Tetragonal TaNbTe8 from first principles

The starting structure is that of TaTe4 (P4/mcc), with 1/2 of the Ta replaced by Nb in one ordered arrangement.

The geometry is from PBEsol (our DFT code, 420 eV cutoff) under symmetry constraints. Values from the machine-learned potential PET-MAD-S 1.6, LAK (VASP) and revPBE (GPAW) follow a separate relaxation.

Computing times, on virtual CPUs of a shared Intel Xeon (Granite Rapids) server
Method | k-points | One run
PBEsol (our DFT code) | 5×5×5 | 2.7 min on 1 CPU
revPBE (GPAW) | 5×5×5 | not given
LAK (VASP) | 5×5×5 | not given
HSE06 (VASP) | 3×3×3 | not given
PET-MAD-S 1.6 | n/a | under 1 s on 1 CPU
One run is the wall time to compute the 10-atom cell from scratch, at fixed geometry with those k-points, plus any analysis of its bands, orbitals and charges, which differs between methods.

data_TaNbTe8
_symmetry_space_group_name_H-M 'P422'
_symmetry_Int_Tables_number 89
_cell_length_a 6.505
_cell_length_b 6.505
_cell_length_c 6.781
_cell_angle_alpha 90
_cell_angle_beta 90
_cell_angle_gamma 90
loop_
_atom_site_label
_atom_site_fract_x
_atom_site_fract_y
_atom_site_fract_z
Nb1 0 0 0.5
Te1 0.1441 0.3247 0.2498
Ta1 0 0 0

Formation energy (eV/atom): PBEsol gives −0.305, PET-MAD-S 1.6 gives −0.333, LAK gives −0.226, revPBE gives −0.288
Volume per atom (Å³): PBEsol gives 28.69, PET-MAD-S 1.6 gives 30.35, LAK gives 31.96, revPBE gives 31.14
Bulk modulus (GPa): PBEsol gives 39, PET-MAD-S 1.6 gives 29
Shear modulus (GPa): PBEsol gives 21, PET-MAD-S 1.6 gives 19
Highest TO phonon at Γ (cm⁻¹): PBEsol gives 220, PET-MAD-S 1.6 gives 201

It has no band gap in PBEsol.

At 0 K, PBEsol finds no imaginary vibration at the zone centre.